Relaxed structures: PdSn2

One point defect at a time was put into PdSn2: Pd vacancy; Sn-on-Pd antisite; Pd-on-Sn antisite. The perfect cell has 24 atoms. Its lattice was held, and the atoms relaxed.

PdSn2 (Fm-3m), relaxed in r2SCAN+D3(BJ):
{"group": "Fm-3m", "cell": {"a": 6.448}, "sites": [["Pd", "4a", 0, 0, 0], ["Sn", "8c", 0.25, 0.25, 0.25]]}

A neutral Pd vacancy in PdSn2 (Fm-3m), 24-atom cell, relaxed in r2SCAN:
23
Lattice="0 6.4871 6.4871 6.4871 0 6.4871 6.4871 6.4871 0" pbc="T T T"
Sn 1.571 1.572 1.573
Sn 4.909 4.909 1.572
Sn 4.909 1.57 4.908
Sn 8.116 4.85 4.852
Sn 1.573 4.909 4.91
Sn 4.851 4.851 4.851
Sn 4.851 8.117 4.852
Sn 8.117 8.116 4.851
Pd 9.727 3.24 6.486
Pd 6.484 6.484 6.485
Pd 9.729 9.726 6.483
Sn 4.851 4.85 8.117
Sn 8.117 4.851 8.118
Sn 4.85 8.116 8.118
Sn 8.118 8.117 8.117
Sn 11.396 8.059 8.06
Sn 8.058 11.394 8.058
Pd 9.728 6.485 9.728
Pd 6.484 9.726 9.727
Pd 12.971 9.728 9.729
Pd 9.726 12.969 9.727
Sn 8.058 8.058 11.397
Sn 11.395 11.396 11.397

A neutral Pd vacancy in PdSn2 (Fm-3m), 24-atom cell, relaxed in PBEsol:
23
Lattice="0 6.4519 6.4519 6.4519 0 6.4519 6.4519 6.4519 0" pbc="T T T"
Sn 1.562 1.563 1.563
Sn 4.882 4.882 1.564
Sn 4.824 4.823 4.825
Sn 8.073 4.824 4.824
Sn 4.824 8.073 4.825
Sn 8.073 8.073 4.825
Sn 4.883 1.562 4.884
Sn 1.563 4.882 4.885
Pd 6.449 6.447 6.449
Pd 9.675 9.672 6.45
Sn 11.335 8.014 8.016
Sn 8.014 11.334 8.015
Sn 4.824 4.824 8.074
Sn 8.073 4.823 8.074
Sn 4.825 8.073 8.073
Sn 8.072 8.072 8.074
Pd 9.675 6.447 9.675
Pd 6.449 9.674 9.675
Pd 12.9 9.675 9.676
Pd 9.674 12.901 9.673
Sn 8.015 8.015 11.335
Sn 11.334 11.335 11.335
Pd 9.674 9.674 12.9

A neutral Sn-on-Pd antisite in PdSn2 (Fm-3m), 24-atom cell, relaxed in r2SCAN:
{"group": "Fm-3m", "cell": {"a": 12.974}, "sites": [["Pd", "4b", 0, 0, 0.5], ["Pd", "24d", 0, 0.25, 0.25], ["Sn", "4a", 0, 0, 0], ["Sn", "32f", 0.1236, 0.1236, 0.3764], ["Sn", "32f", 0.1324, 0.1324, 0.1324]]}

A neutral Sn-on-Pd antisite in PdSn2 (Fm-3m), 24-atom cell, relaxed in PBEsol:
{"group": "Fm-3m", "cell": {"a": 12.904}, "sites": [["Pd", "4b", 0, 0, 0.5], ["Pd", "24d", 0, 0.25, 0.25], ["Sn", "4a", 0, 0, 0], ["Sn", "32f", 0.1236, 0.1236, 0.3764], ["Sn", "32f", 0.1325, 0.1325, 0.1325]]}

A neutral Sn-on-Pd antisite in PdSn2 (Fm-3m), 24-atom cell, relaxed in r2SCAN+D3(BJ):
{"group": "Fm-3m", "cell": {"a": 12.897}, "sites": [["Pd", "4b", 0, 0, 0.5], ["Pd", "24d", 0, 0.25, 0.25], ["Sn", "4a", 0, 0, 0], ["Sn", "32f", 0.1237, 0.1237, 0.3763], ["Sn", "32f", 0.1322, 0.1322, 0.1322]]}

A neutral Pd-on-Sn antisite in PdSn2 (Fm-3m), 24-atom cell, relaxed in r2SCAN:
{"group": "F-43m", "cell": {"a": 12.974}, "sites": [["Pd", "4a", 0, 0, 0], ["Pd", "16e", 0.1239, 0.1239, 0.6239], ["Pd", "16e", 0.1293, 0.1293, 0.1293], ["Sn", "4b", 0, 0, 0.5], ["Sn", "4c", 0.25, 0.25, 0.25], ["Sn", "4d", 0.25, 0.25, 0.75], ["Sn", "24f", 0, 0, 0.2359], ["Sn", "24g", 0.0011, 0.25, 0.75]]}

A neutral Pd-on-Sn antisite in PdSn2 (Fm-3m), 24-atom cell, relaxed in PBEsol:
{"group": "F-43m", "cell": {"a": 12.904}, "sites": [["Pd", "4a", 0, 0, 0], ["Pd", "16e", 0.124, 0.124, 0.624], ["Pd", "16e", 0.1292, 0.1292, 0.1292], ["Sn", "4b", 0, 0, 0.5], ["Sn", "4c", 0.25, 0.25, 0.25], ["Sn", "4d", 0.25, 0.25, 0.75], ["Sn", "24f", 0, 0, 0.2354], ["Sn", "24g", 0.0012, 0.25, 0.75]]}

A neutral Pd-on-Sn antisite in PdSn2 (Fm-3m), 24-atom cell, relaxed in r2SCAN+D3(BJ):
{"group": "F-43m", "cell": {"a": 12.897}, "sites": [["Pd", "4a", 0, 0, 0], ["Pd", "16e", 0.1238, 0.1238, 0.6238], ["Pd", "16e", 0.1292, 0.1292, 0.1292], ["Sn", "4b", 0, 0, 0.5], ["Sn", "4c", 0.25, 0.25, 0.25], ["Sn", "4d", 0.25, 0.25, 0.75], ["Sn", "24f", 0, 0, 0.2366], ["Sn", "24g", 0.0011, 0.25, 0.75]]}
